Relaxed structures: Y2Pd4CuGa3

One point defect at a time was put into Y2Pd4CuGa3: Ga-on-Cu antisite; Cu-on-Ga antisite (5-fold site). The perfect cell has 40 atoms. Its lattice was held, and the atoms relaxed.

Y2Pd4CuGa3 (P-4m2), relaxed in r2SCAN:
{"group": "P-4m2", "cell": {"a": 4.017, "c": 11.099}, "sites": [["Cu", "1c", 0.5, 0.5, 0.5], ["Ga", "1d", 0, 0, 0.5], ["Ga", "2g", 0, 0.5, 0.8654], ["Pd", "1a", 0, 0, 0], ["Pd", "1b", 0.5, 0.5, 0], ["Pd", "2g", 0, 0.5, 0.6427], ["Y", "2g", 0, 0.5, 0.2588]]}

Y2Pd4CuGa3 (P-4m2), relaxed in PBEsol:
{"group": "P-4m2", "cell": {"a": 3.978, "c": 11.081}, "sites": [["Cu", "1c", 0.5, 0.5, 0.5], ["Ga", "1d", 0, 0, 0.5], ["Ga", "2g", 0, 0.5, 0.8648], ["Pd", "1a", 0, 0, 0], ["Pd", "1b", 0.5, 0.5, 0], ["Pd", "2g", 0, 0.5, 0.6435], ["Y", "2g", 0, 0.5, 0.2584]]}

A neutral Ga-on-Cu antisite in Y2Pd4CuGa3 (P-4m2), 40-atom cell, relaxed in r2SCAN:
{"group": "I-4m2", "cell": {"a": 8.034, "c": 22.199}, "sites": [["Cu", "2d", 0, 0.5, 0.75], ["Cu", "4e", 0, 0, 0.2496], ["Ga", "2c", 0, 0.5, 0.25], ["Ga", "8h", 0.2444, 0.2556, 0.75], ["Ga", "8i", 0, 0.2482, 0.0678], ["Ga", "8i", 0, 0.2513, 0.5667], ["Pd", "2a", 0, 0, 0], ["Pd", "2b", 0, 0, 0.5], ["Pd", "4f", 0, 0.5, 0.0012], ["Pd", "8g", 0.2495, 0.2495, 0], ["Pd", "8i", 0, 0.2479, 0.6775], ["Pd", "8i", 0, 0.2518, 0.1793], ["Y", "8i", 0, 0.2498, 0.8696], ["Y", "8i", 0, 0.2507, 0.3708]]}

A neutral Ga-on-Cu antisite in Y2Pd4CuGa3 (P-4m2), 40-atom cell, relaxed in PBEsol:
{"group": "I-4m2", "cell": {"a": 7.956, "c": 22.162}, "sites": [["Cu", "2d", 0, 0.5, 0.75], ["Cu", "4e", 0, 0, 0.25], ["Ga", "2c", 0, 0.5, 0.25], ["Ga", "8h", 0.2435, 0.2565, 0.75], ["Ga", "8i", 0, 0.248, 0.0683], ["Ga", "8i", 0, 0.2517, 0.5669], ["Pd", "2a", 0, 0, 0], ["Pd", "2b", 0, 0, 0.5], ["Pd", "4f", 0, 0.5, 0.0015], ["Pd", "8g", 0.2493, 0.2493, 0], ["Pd", "8i", 0, 0.2481, 0.6769], ["Pd", "8i", 0, 0.2518, 0.1793], ["Y", "8i", 0, 0.25, 0.87], ["Y", "8i", 0, 0.2503, 0.3715]]}

A neutral Cu-on-Ga antisite (5-fold site) in Y2Pd4CuGa3 (P-4m2), 40-atom cell, relaxed in r2SCAN:
40
Lattice="0 8.0341 0 -8.0341 0 0 4.017 4.017 11.0993" pbc="T T T"
Pd 0 0.016 0.008
Pd -6.044 2.009 0.003
Pd -1.99 2.009 0.003
Pd 0 4.001 0.008
Pd -5.986 6.026 0.003
Pd -2.048 6.026 0.003
Ga -6.02 4.013 1.487
Ga -2.014 4.013 1.487
Ga -6.02 8.039 1.487
Ga -2.014 8.039 1.487
Y -4.017 2.009 2.829
Y 0 6.026 2.781
Y 0 2.009 2.933
Y -4.017 6.026 2.897
Pd -6.015 4.041 3.962
Pd -2.019 4.041 3.962
Pd -6.015 8.01 3.962
Pd -2.019 8.01 3.962
Cu -5.927 2.009 5.514
Cu -2.108 2.009 5.514
Ga 0 4.107 5.527
Ga 0 7.944 5.527
Ga -4.017 3.988 5.574
Cu -1.969 6.026 5.579
Cu 1.969 6.026 5.579
Ga -4.017 8.064 5.574
Pd 0 10.043 6.941
Pd -4.017 6.026 7.106
Pd 0 6.026 7.22
Pd -4.017 10.043 7.212
Y -1.956 3.964 8.275
Y 1.956 3.964 8.275
Y -1.956 8.087 8.275
Y 1.956 8.087 8.275
Cu 0 10.043 9.44
Ga -4.017 6.026 9.568
Ga 0 6.026 9.678
Ga -4.017 10.043 9.676
Pd 0 8.074 11.097
Pd 0 12.011 11.097

A neutral Cu-on-Ga antisite (5-fold site) in Y2Pd4CuGa3 (P-4m2), 40-atom cell, relaxed in PBEsol:
40
Lattice="0 7.9557 0 -7.9557 0 0 3.9778 3.9778 11.0808" pbc="T T T"
Pd 0 0.013 0.01
Pd -5.981 1.989 0.007
Pd -1.975 1.989 0.007
Pd 0 3.965 0.01
Ga -5.96 3.977 1.493
Ga -1.996 3.977 1.493
Ga -5.96 7.957 1.493
Ga -1.996 7.957 1.493
Y -3.978 1.989 2.819
Y 0 5.967 2.774
Y 0 1.989 2.92
Y -3.978 5.967 2.884
Pd -5.954 4.003 3.948
Pd -2.002 4.003 3.948
Pd -5.954 7.93 3.948
Pd -2.002 7.93 3.948
Cu -5.874 1.989 5.502
Cu -2.082 1.989 5.502
Ga 0 4.065 5.515
Ga 0 7.869 5.515
Ga -3.978 3.957 5.567
Cu -1.959 5.967 5.573
Cu 1.959 5.967 5.573
Ga -3.978 7.976 5.567
Pd 0 9.945 6.939
Pd -3.978 5.967 7.115
Pd 0 5.967 7.208
Pd -3.978 9.945 7.199
Y -1.935 3.922 8.27
Y 1.935 3.922 8.27
Y -1.935 8.011 8.27
Y 1.935 8.011 8.27
Cu 0 9.945 9.414
Ga -3.978 5.967 9.555
Ga 0 5.967 9.648
Ga -3.978 9.945 9.646
Pd 0 7.997 11.073
Pd -1.948 9.945 11.077
Pd 1.948 9.945 11.077
Pd 0 11.892 11.073
